Relaxed structures: ZnSnAs2

The amount of Se in ZnSnAs2 was varied, by putting it in place of one As atom (next to 1 Sn and 3 Zn) in cells of 28, 16 and 8 atoms. In each cell the atoms and the lattice relaxed.

Se substituting for As (next to 1 Sn and 3 Zn) in ZnSnAs2 (R3m), 7.14% Se, relaxed in PBE (VASP):
{"group": "R3", "cell": {"a": 11.183, "c": 20.617}, "sites": [["As", "3a", 0, 0, 0.492], ["As", "9b", 0.0473, 0.8102, 0.1596], ["As", "9b", 0.0494, 0.8115, 0.6763], ["As", "9b", 0.1397, 0.4241, 0.492], ["As", "9b", 0.1418, 0.429, 0.0103], ["Se", "3a", 0, 0, 0.0071], ["Sn", "3a", 0, 0, 0.877], ["Sn", "9b", 0.0462, 0.8095, 0.5492], ["Sn", "9b", 0.143, 0.4289, 0.8831], ["Zn", "3a", 0, 0, 0.3653], ["Zn", "9b", 0.0494, 0.8028, 0.0341], ["Zn", "9b", 0.1444, 0.4284, 0.365]]}

Se substituting for As (next to 1 Sn and 3 Zn) in ZnSnAs2 (R3m), 12.5% Se, relaxed in PBE (VASP):
{"group": "R3m", "cell": {"a": 8.475, "c": 20.685}, "sites": [["As", "3a", 0, 0, 0.4918], ["As", "9b", 0.0028, 0.5014, 0.0094], ["As", "9b", 0.1704, 0.3407, 0.8259], ["Se", "3a", 0, 0, 0.0082], ["Sn", "3a", 0, 0, 0.8772], ["Sn", "9b", 0.1678, 0.3357, 0.2157], ["Zn", "3a", 0, 0, 0.3659], ["Zn", "9b", 0.0114, 0.5057, 0.3679]]}

Se substituting for As (next to 1 Sn and 3 Zn) in ZnSnAs2 (R3m), 25% Se, relaxed in PBE (VASP):
8
Lattice="2.0949 -3.6285 0 -4.1898 0 0 -2.0949 1.2095 -14.3775" pbc="T T T"
Se 0 -2.419 -14.086
Zn -4.19 0 -13.352
As -4.19 0 -10.834
Sn -2.095 -1.209 -9.647
As -2.095 -1.209 -7.027
Zn 0 -2.419 -6.597
As 0 -2.419 -3.987
Sn -4.19 0 -2.762
